Relaxed structures: Al6Ge5

In Al6Ge5, every Ge atom was replaced by Si, Sn or Pb. Each began in the structure of Al6Ge5, and the atoms and the lattice relaxed within its symmetry.

Al6Si5 (R-3c), relaxed in r2SCAN+rVV10:
{"group": "R-3c", "cell": {"a": 11.281, "c": 11.485}, "sites": [["Al", "36f", 0.0759, 0.2387, 0.4093], ["Si", "12c", 0, 0, 0.1469], ["Si", "18e", 0, 0.3497, 0.25]]}

Al6Sn5 (R-3c), relaxed in r2SCAN+rVV10:
{"group": "R-3c", "cell": {"a": 12.291, "c": 12.587}, "sites": [["Al", "36f", 0.0802, 0.244, 0.4036], ["Sn", "12c", 0, 0, 0.137], ["Sn", "18e", 0, 0.3597, 0.25]]}

Al6Sn5 (R-3c), relaxed in HSE06:
{"group": "R-3c", "cell": {"a": 12.299, "c": 12.59}, "sites": [["Al", "36f", 0.0797, 0.2436, 0.4037], ["Sn", "12c", 0, 0, 0.1369], ["Sn", "18e", 0, 0.3606, 0.25]]}

Al6Pb5 (R-3c), relaxed in r2SCAN+rVV10:
{"group": "R-3c", "cell": {"a": 12.572, "c": 12.863}, "sites": [["Al", "36f", 0.0804, 0.246, 0.3984], ["Pb", "12c", 0, 0, 0.1324], ["Pb", "18e", 0, 0.3684, 0.25]]}

Al6Pb5 (R-3c), relaxed in HSE06:
{"group": "R-3c", "cell": {"a": 12.564, "c": 12.919}, "sites": [["Al", "36f", 0.0797, 0.2454, 0.3987], ["Pb", "12c", 0, 0, 0.1337], ["Pb", "18e", 0, 0.3687, 0.25]]}

Al6Si5 (R-3c), held on the lattice of Al6Ge5, relaxed in r2SCAN+rVV10:
{"group": "R-3c", "cell": {"a": 11.431, "c": 11.644}, "sites": [["Al", "36f", 0.0762, 0.2386, 0.409], ["Si", "12c", 0, 0, 0.1474], ["Si", "18e", 0, 0.3495, 0.25]]}

Al6Si5 (R-3c), held on the lattice of Al6Ge5, relaxed in HSE06:
{"group": "R-3c", "cell": {"a": 11.457, "c": 11.666}, "sites": [["Al", "36f", 0.0758, 0.2382, 0.4086], ["Si", "12c", 0, 0, 0.1472], ["Si", "18e", 0, 0.3507, 0.25]]}
